Crystal record: Cu2MnGaTe4 (I-4)

The starting structure is that of Cu2MnGaSe4 (I-4), with Se replaced by Te.

The DFT code relaxed the cell in PBEsol, with the DFT code's soft PAW datasets, plane waves to 420 eV, Gaussian smearing of 0.1 eV. A copy was also relaxed with the machine-learned potential PET-OMat-S.

Computing times, on virtual CPUs of a shared Intel Xeon (Granite Rapids) server
Method | k-points | One run
PBEsol | 8×8×8 | 2.2 min on 8 CPUs
r2SCAN | 8×8×8 | 4 min on 4 CPUs
PET-OMat-S | n/a | under 1 s on 1 CPU
One run is the wall time to compute the 8-atom cell from scratch, at fixed geometry with those k-points, plus any analysis of its bands, orbitals and charges, which differs between methods.

The density of states is a broadened average over interpolated bands, and can be 20% or more from the value at the Fermi level itself. The formation energy's elemental references include antiferromagnetic fcc Mn. Bulk Cu2MnGaTe4 was computed with parallel spins. At its relaxed geometry under PBEsol, the lower of two antiparallel starts ends about 35 meV per magnetic atom higher, and no other order was tried.

{"space_group": "I-4 (No. 82)", "abc_angstrom": [5.939, 5.939, 11.987], "angles": [90, 90, 90], "sites": [["Mn", "2c", 0, 0.5, 0.25], ["Cu", "2d", 0.5, 0, 0.25], ["Cu", "2a", 0, 0, 0], ["Ga", "2b", 0, 0, 0.5], ["Te", "8g", 0.2633, 0.2517, 0.3741]]}

At 0 K, PET-OMat-S finds no imaginary vibration in a supercell of 64 atoms.

Property | PBEsol | PET-OMat-S
Formation energy (eV/atom) | −0.109 | −0.199
Spin moment per atom (μB) | 0.50 | n/a
Volume per atom (Å³) | 26.42 | 27.89
Bulk modulus (GPa) | n/a | 48
Density of states at E_F (states/eV per atom) | 0.30 | n/a

It has no band gap in PBEsol.